Relaxed structures: BaO10

In BaO10, a fraction x of the Ba atoms was replaced by Sr. Every composition used one cell of 22 atoms with 2 of these sites, and the atoms and the lattice relaxed.

BaO10 (P4/mcc), relaxed in PBE+D3(BJ) (VASP):
{"group": "P4/mcc", "cell": {"a": 5.805, "c": 9.32}, "sites": [["Ba", "2a", 0, 0, 0.25], ["O", "4h", 0.5, 0.5, 0.1833], ["O", "16n", 0.1193, 0.3628, 0.4315]]}

SrO10 (P4/mcc), relaxed in PBE+D3(BJ) (VASP):
{"group": "P4/mcc", "cell": {"a": 5.683, "c": 8.781}, "sites": [["O", "4h", 0.5, 0.5, 0.1797], ["O", "16n", 0.1133, 0.351, 0.4272], ["Sr", "2a", 0, 0, 0.25]]}
